Relaxed structures: TiCoNiSi6

Films of TiCoNiSi6 with (100) faces were cut to different thicknesses. Each has the bulk's composition, and bare surfaces. The in-plane lattice was held at the bulk's, and all atoms relaxed.

TiCoNiSi6 (I4mm), relaxed in PBE (VASP):
{"group": "I4mm", "cell": {"a": 3.658, "c": 19.189}, "sites": [["Co", "2a", 0, 0, 0.0108], ["Ni", "2a", 0, 0, 0.6566], ["Si", "4b", 0, 0.5, 0.0812], ["Si", "4b", 0, 0.5, 0.234], ["Si", "4b", 0, 0.5, 0.4344], ["Ti", "2a", 0, 0, 0.3334]]}

The (100) surface of TiCoNiSi6 (I4mm), 3.7 Å film, relaxed in PBE (VASP):
18
Lattice="19.1889 0 0 0 3.6583 0 0 0 14.8291" pbc="T T F"
Si 4.31 0 6.24
Si 8.537 0 6.235
Ni 2.717 1.829 6.197
Co 10.07 1.829 6.189
Si 1.297 0 6.542
Si 11.426 0 6.509
Si 13.995 0 6.943
Si 17.998 0 6.962
Ti 16 1.829 7.128
Ti 6.406 0 7.701
Si 4.401 1.829 7.886
Si 8.403 1.829 7.867
Si 1.831 1.829 8.32
Si 10.891 1.829 8.287
Co 0.476 0 8.64
Ni 12.312 0 8.633
Si 13.904 1.829 8.59
Si 18.131 1.829 8.594

The (100) surface of TiCoNiSi6 (I4mm), 5.5 Å film, relaxed in PBE (VASP):
27
Lattice="19.1889 0 0 0 3.6583 0 0 0 16.6582" pbc="T T F"
Si 1.386 0 6.393
Si 11.359 0 6.404
Si 14.053 0 6.476
Si 17.937 0 6.5
Ni 2.851 1.829 6.489
Co 9.931 1.829 6.457
Si 4.386 0 6.619
Si 8.458 0 6.617
Ti 15.985 1.829 6.583
Co 0.19 0 8.329
Ti 6.431 0 8.329
Ni 12.608 0 8.329
Si 1.488 1.829 8.329
Si 4.388 1.829 8.329
Si 8.473 1.829 8.329
Si 11.181 1.829 8.329
Si 14.11 1.829 8.329
Si 17.895 1.829 8.329
Si 4.386 0 10.039
Si 8.458 0 10.042
Ti 15.985 1.829 10.075
Si 14.053 0 10.182
Si 17.937 0 10.158
Ni 2.851 1.829 10.169
Co 9.931 1.829 10.202
Si 1.386 0 10.265
Si 11.359 0 10.254

The (100) surface of TiCoNiSi6 (I4mm), 7.3 Å film, relaxed in PBE (VASP):
36
Lattice="19.1889 0 0 0 3.6583 0 0 0 18.4874" pbc="T T F"
Ni 2.847 1.829 6.328
Si 1.343 0 6.382
Si 11.412 0 6.411
Co 9.93 1.829 6.35
Si 4.429 0 6.47
Si 8.457 0 6.529
Si 14.026 0 6.577
Si 17.944 0 6.578
Ti 15.99 1.829 6.731
Ti 6.395 0 8.218
Si 1.557 1.829 8.226
Si 4.392 1.829 8.15
Si 8.425 1.829 8.204
Si 11.135 1.829 8.239
Co 0.233 0 8.409
Si 14.065 1.829 8.364
Si 17.951 1.829 8.368
Ni 12.573 0 8.455
Ni 2.978 1.829 10.032
Si 4.471 0 10.123
Si 8.357 0 10.12
Co 9.827 1.829 10.078
Si 1.541 0 10.248
Si 11.152 0 10.261
Si 13.987 0 10.337
Si 18.02 0 10.283
Ti 15.989 1.829 10.269
Ti 6.396 0 11.756
Si 4.432 1.829 11.911
Si 8.35 1.829 11.91
Si 14.024 1.829 12.017
Si 18.052 1.829 11.959
Co 0.335 0 12.137
Si 1.817 1.829 12.077
Si 10.937 1.829 12.105
Ni 12.441 0 12.159
